Relaxed structures: SiO2

The amount of B in SiO2 was varied, by putting it in place of one Si atom in cells of 27 and 18 atoms. In each cell the atoms and the lattice relaxed.

B substituting for Si in SiO2 (P3221), 11.1% B, spin-polarized, relaxed in PBEsol (VASP):
27
Lattice="-2.3866 -4.2349 5.3601 4.8856 -0.0439 5.3768 -2.4747 4.2999 5.3713" pbc="T T T"
Si 2.325 -0.018 3.642
O 1.437 1.112 4.379
O -1.567 -0.634 4.512
Si -1.219 -2.008 5.312
O 0.281 -1.808 5.902
O -2.076 2.52 6.031
O -2.238 -2.289 6.535
O 0.351 1.754 6.699
Si 1.3 -2.252 7.078
Si -1.149 2.009 7.258
O 3.256 0.722 7.608
O 0.781 -3.612 7.779
O -1.719 0.621 7.855
O 1.366 -1.051 8.165
O -3.546 -1.247 8.289
O -1.133 3.136 8.425
Si 2.364 0.061 8.799
Si -2.661 -0.068 8.982
O -3.664 1.036 9.635
O 1.431 1.142 9.557
O 0.884 3.666 10.092
O -1.691 -0.656 10.155
Si 1.36 2.258 10.725
Si -1.058 -1.97 10.87
O 0.414 -1.647 11.498
O 0.299 1.758 11.846
B 1.329 -2.196 12.511

B substituting for Si in SiO2 (P3221), 16.7% B, spin-polarized, relaxed in PBEsol (VASP):
18
Lattice="4.8007 -0.0987 0.0168 -2.4858 4.3056 0 0.0369 0.0213 10.6414" pbc="T T T"
Si 1.242 2.242 0.13
O 2.744 2.472 0.74
O 0.177 1.849 1.28
B -1.177 2.052 1.774
O 3.124 0.68 2.284
O -1.186 3.074 2.824
Si -0.236 4.259 3.434
O 1.29 1.009 4.205
O 0.758 3.581 4.53
Si 1.28 2.234 5.261
O 2.759 2.512 5.865
O 0.344 1.84 6.531
Si -1.156 2.059 7.094
O 3.084 0.552 7.674
O -1.191 3.102 8.34
Si -0.21 4.244 8.944
O 1.369 1.064 9.675
O 0.846 3.623 10.001
